Relaxed structures: SrNiSi2

In SrNiSi2, every Sr atom was replaced by Ca or La. Each began in the structure of SrNiSi2, and the atoms and the lattice relaxed within its symmetry.

SrNiSi2 (R-3m), relaxed in optB86b-vdW (VASP):
{"group": "R-3m", "cell": {"a": 3.92, "c": 17.02}, "sites": [["Ni", "3b", 0, 0, 0.5], ["Si", "6c", 0, 0, 0.2056], ["Sr", "3a", 0, 0, 0]]}

SrNiSi2 (R-3m), relaxed in MS1 (VASP):
{"group": "R-3m", "cell": {"a": 3.913, "c": 17.273}, "sites": [["Ni", "3b", 0, 0, 0.5], ["Si", "6c", 0, 0, 0.2045], ["Sr", "3a", 0, 0, 0]]}

SrNiSi2 (R-3m), relaxed in HISS (our DFT code):
{"group": "R-3m", "cell": {"a": 3.897, "c": 17.154}, "sites": [["Ni", "3b", 0, 0, 0.5], ["Si", "6c", 0, 0, 0.2031], ["Sr", "3a", 0, 0, 0]]}

CaNiSi2 (R-3m), relaxed in optB86b-vdW (VASP):
{"group": "R-3m", "cell": {"a": 3.872, "c": 15.984}, "sites": [["Ca", "3a", 0, 0, 0], ["Ni", "3b", 0, 0, 0.5], ["Si", "6c", 0, 0, 0.2092]]}

CaNiSi2 (R-3m), relaxed in r2SCAN+rVV10 (our DFT code):
{"group": "R-3m", "cell": {"a": 3.852, "c": 16.09}, "sites": [["Ca", "3a", 0, 0, 0], ["Ni", "3b", 0, 0, 0.5], ["Si", "6c", 0, 0, 0.2075]]}

CaNiSi2 (R-3m), relaxed in MS1 (VASP):
{"group": "R-3m", "cell": {"a": 3.861, "c": 16.384}, "sites": [["Ca", "3a", 0, 0, 0], ["Ni", "3b", 0, 0, 0.5], ["Si", "6c", 0, 0, 0.2075]]}

LaNiSi2 (R-3m), relaxed in optB86b-vdW (VASP):
{"group": "R-3m", "cell": {"a": 3.934, "c": 16.257}, "sites": [["La", "3a", 0, 0, 0], ["Ni", "3b", 0, 0, 0.5], ["Si", "6c", 0, 0, 0.2071]]}

LaNiSi2 (R-3m), relaxed in r2SCAN+rVV10 (our DFT code):
{"group": "R-3m", "cell": {"a": 3.912, "c": 16.366}, "sites": [["La", "3a", 0, 0, 0], ["Ni", "3b", 0, 0, 0.5], ["Si", "6c", 0, 0, 0.2057]]}

LaNiSi2 (R-3m), relaxed in MS1 (VASP):
{"group": "R-3m", "cell": {"a": 3.922, "c": 16.292}, "sites": [["La", "3a", 0, 0, 0], ["Ni", "3b", 0, 0, 0.5], ["Si", "6c", 0, 0, 0.2065]]}

LaNiSi2 (R-3m), relaxed in HSE06 (our DFT code):
{"group": "R-3m", "cell": {"a": 3.919, "c": 16.328}, "sites": [["La", "3a", 0, 0, 0], ["Ni", "3b", 0, 0, 0.5], ["Si", "6c", 0, 0, 0.2057]]}

LaNiSi2 (R-3m), relaxed in HISS (our DFT code):
{"group": "R-3m", "cell": {"a": 3.906, "c": 16.336}, "sites": [["La", "3a", 0, 0, 0], ["Ni", "3b", 0, 0, 0.5], ["Si", "6c", 0, 0, 0.205]]}

LaNiSi2 (R-3m), held on the lattice of SrNiSi2, relaxed in r2SCAN (our DFT code):
{"group": "R-3m", "cell": {"a": 3.909, "c": 17.164}, "sites": [["La", "3a", 0, 0, 0], ["Ni", "3b", 0, 0, 0.5], ["Si", "6c", 0, 0, 0.2055]]}

LaNiSi2 (R-3m), held on the lattice of SrNiSi2, relaxed in PBEsol (our DFT code):
{"group": "R-3m", "cell": {"a": 3.892, "c": 16.916}, "sites": [["La", "3a", 0, 0, 0], ["Ni", "3b", 0, 0, 0.5], ["Si", "6c", 0, 0, 0.2065]]}

LaNiSi2 (R-3m), held on the lattice of SrNiSi2, relaxed in optB86b-vdW (VASP):
{"group": "R-3m", "cell": {"a": 3.92, "c": 17.018}, "sites": [["La", "3a", 0, 0, 0], ["Ni", "3b", 0, 0, 0.5], ["Si", "6c", 0, 0, 0.2071]]}

LaNiSi2 (R-3m), held on the lattice of SrNiSi2, relaxed in r2SCAN+rVV10 (our DFT code):
{"group": "R-3m", "cell": {"a": 3.901, "c": 17.074}, "sites": [["La", "3a", 0, 0, 0], ["Ni", "3b", 0, 0, 0.5], ["Si", "6c", 0, 0, 0.2057]]}

LaNiSi2 (R-3m), held on the lattice of SrNiSi2, relaxed in MS1 (VASP):
{"group": "R-3m", "cell": {"a": 3.913, "c": 17.273}, "sites": [["La", "3a", 0, 0, 0], ["Ni", "3b", 0, 0, 0.5], ["Si", "6c", 0, 0, 0.2065]]}

LaNiSi2 (R-3m), held on the lattice of SrNiSi2, relaxed in HSE06 (our DFT code):
{"group": "R-3m", "cell": {"a": 3.91, "c": 17.178}, "sites": [["La", "3a", 0, 0, 0], ["Ni", "3b", 0, 0, 0.5], ["Si", "6c", 0, 0, 0.2053]]}

LaNiSi2 (R-3m), held on the lattice of SrNiSi2, relaxed in HISS (our DFT code):
{"group": "R-3m", "cell": {"a": 3.896, "c": 17.158}, "sites": [["La", "3a", 0, 0, 0], ["Ni", "3b", 0, 0, 0.5], ["Si", "6c", 0, 0, 0.2046]]}
